Mo2Mn3Co (R-3m)

The starting structure is a calculated one from the Alexandria database (agm005686411).

How was it computed?
The DFT code relaxed the cell in r2SCAN, with the DFT code's soft PAW datasets, plane waves to 500 eV, Gaussian smearing of 0.1 eV. A copy was also relaxed with the hybrid HSE06, PBEsol and the machine-learned potential PET-OMat-S.

Computing times, on virtual CPUs of a shared AMD EPYC server
Method | k-points | One run
r2SCAN | 10×10×10 | 58 s on 1 CPU
PBEsol | 10×10×10 | 34 s on 1 CPU
r2SCAN+rVV10 | 10×10×10 | 87 s on 1 CPU
HSE06 | 8×8×8 | 48 s on 4 CPUs
PET-OMat-S | n/a | under 1 s on 1 CPU
One run is the wall time to compute the 6-atom cell from scratch, at fixed geometry with those k-points, plus any analysis of its bands, orbitals and charges, which differs between methods.

The properties listed below are for a state with no moment on Co or Mn. The formation energy's elemental references include antiferromagnetic fcc Mn. HSE06 tends to make a metal's bands too wide and its moments too large, so a GGA is often nearer to measurement. The density of states is a broadened average over interpolated bands, and can be 20% or more from the value at the Fermi level itself. A review of the runs doubts the formation energy from r2SCAN and r2SCAN+rVV10, as the reference from which the result counts may be unsound.

Where are the atoms?
data_Mo2Mn3Co
_symmetry_space_group_name_H-M 'R-3m'
_symmetry_Int_Tables_number 166
_cell_length_a 4.605
_cell_length_b 4.605
_cell_length_c 11.773
_cell_angle_alpha 90
_cell_angle_beta 90
_cell_angle_gamma 120
loop_
_atom_site_label
_atom_site_fract_x
_atom_site_fract_y
_atom_site_fract_z
Mn1 0 0.5 0.5
Co1 0 0 0
Mo1 0 0 0.3759

What does the calculation predict?
Property | r2SCAN | HSE06 | PBEsol | PET-OMat-S
Formation energy (eV/atom) | 0.214 | n/a | −0.099 | −0.079
Volume per atom (Å³) | 12.01 | 11.79 | 11.86 | 12.22
Bulk modulus (GPa) | 302 | 314 | 306 | 247
Density of states within 0.4 eV of E_F (states/eV per atom) | 1.11 | 0.70 | 1.19 | n/a
Shear modulus (GPa) | 140 | 113 | 145 | 108
Debye temperature from elasticity (K) | 555 | 499 | 564 | 489

It has no band gap in r2SCAN, and the states at the Fermi level are mainly Mn d, Mo d and Co d. It has none in HSE06 either.

What is known of its stability?
At 0 K, PBEsol finds no imaginary vibration at the zone centre. In r2SCAN it is unstable against its elements.